Relaxed structures: Ba2V2O5

In Ba2V2O5, one V atom in 8 was replaced by Ti, Co or Hf. All runs used one cell of 36 atoms, in which the atoms and the lattice relaxed.

Ba2V2O5 (P4/mmm), relaxed in r2SCAN+D3(BJ):
{"group": "P4/mmm", "cell": {"a": 3.879, "c": 8.067}, "sites": [["Ba", "1c", 0.5, 0.5, 0], ["Ba", "1d", 0.5, 0.5, 0.5], ["O", "1a", 0, 0, 0], ["O", "4i", 0, 0.5, 0.2554], ["V", "2g", 0, 0, 0.2368]]}

Ti substituting for V in Ba2V2O5 (P4/mmm), 1 in 8, spin-polarized, relaxed in r2SCAN:
{"group": "I4mm", "cell": {"a": 7.9, "c": 16.242}, "sites": [["Ba", "8c", 0.245, 0.245, 0.5002], ["Ba", "8c", 0.2484, 0.2484, 0.7495], ["O", "2a", 0, 0, 0.2476], ["O", "2a", 0, 0, 0.7519], ["O", "4b", 0, 0.5, 0.2503], ["O", "8d", 0, 0.2426, 0.6225], ["O", "8d", 0, 0.2442, 0.3785], ["O", "8d", 0, 0.2565, 0.1168], ["O", "8d", 0, 0.2579, 0.8834], ["Ti", "2a", 0, 0, 0.3607], ["V", "2a", 0, 0, 0.121], ["V", "2a", 0, 0, 0.6363], ["V", "2a", 0, 0, 0.8781], ["V", "4b", 0, 0.5, 0.1321], ["V", "4b", 0, 0.5, 0.3681]]}

Ti substituting for V in Ba2V2O5 (P4/mmm), 1 in 8, spin-polarized, relaxed in r2SCAN+D3(BJ):
{"group": "I4mm", "cell": {"a": 7.877, "c": 16.151}, "sites": [["Ba", "8c", 0.245, 0.245, 0.5002], ["Ba", "8c", 0.2485, 0.2485, 0.7496], ["O", "2a", 0, 0, 0.2474], ["O", "2a", 0, 0, 0.752], ["O", "4b", 0, 0.5, 0.2503], ["O", "8d", 0, 0.2427, 0.6222], ["O", "8d", 0, 0.2445, 0.3786], ["O", "8d", 0, 0.2563, 0.1166], ["O", "8d", 0, 0.258, 0.8836], ["Ti", "2a", 0, 0, 0.361], ["V", "2a", 0, 0, 0.1204], ["V", "2a", 0, 0, 0.6361], ["V", "2a", 0, 0, 0.8787], ["V", "4b", 0, 0.5, 0.1316], ["V", "4b", 0, 0.5, 0.3685]]}
